Computed properties of LuPb2AsSe6 (P4/mmm)

This crystal was derived from LuPb2VO6 (P4/mmm; itself made from PbZrO3 by substitution) by replacing V by As, then replacing O by Se.

The geometry is from r2SCAN (VASP, 520 eV cutoff) under symmetry constraints. Values from PBEsol (VASP) and the machine-learned potential SevenNet-0 follow a separate relaxation.

Computing times, on virtual CPUs of a shared server
Method | k-points | One run
r2SCAN (VASP) | 7×7×4 | not given
r2SCAN (GPAW) | 7×7×4 | 8.6 min on 8 CPUs
PBEsol (VASP) | 7×7×4 | not given
revTPSS (VASP) | 7×7×4 | not given
SevenNet-0 | n/a | under 1 s on 1 CPU
One run is the wall time to compute the 10-atom cell from scratch, at fixed geometry with those k-points, plus any analysis of its bands, orbitals and charges, which differs between methods.

A machine-learned potential finds that this structure, once disturbed, distorts and gains at least 261 meV per atom. The density of states is a broadened average over interpolated bands, and can be 20% or more from the value at the Fermi level itself.

The crystal is tetragonal (P4/mmm). Its primitive cell in POSCAR format:
LuPb2AsSe6
1.0
5.2025 0 0
0 5.2025 0
0 0 10.6018
Se As Lu Pb
6 1 1 2
Direct
0 0 0.2412
0 0.5 0
0.5 0 0
0 0 0.7588
0 0.5 0.5
0.5 0 0.5
0 0 0
0 0 0.5
0.5 0.5 0.1928
0.5 0.5 0.8072

Property | r2SCAN | PBEsol | SevenNet-0
Formation energy (eV/atom) | −0.399 | −0.292 | −0.398
Volume per atom (Å³) | 28.70 | 27.75 | 28.27
Density of states at E_F (states/eV per atom) | 0.68 | 0.65 | n/a

It has no band gap in r2SCAN, and the states at the Fermi level are mainly Se p.

At 0 K, SevenNet-0 finds it unstable, with imaginary vibration at the zone centre (down to 144i cm⁻¹).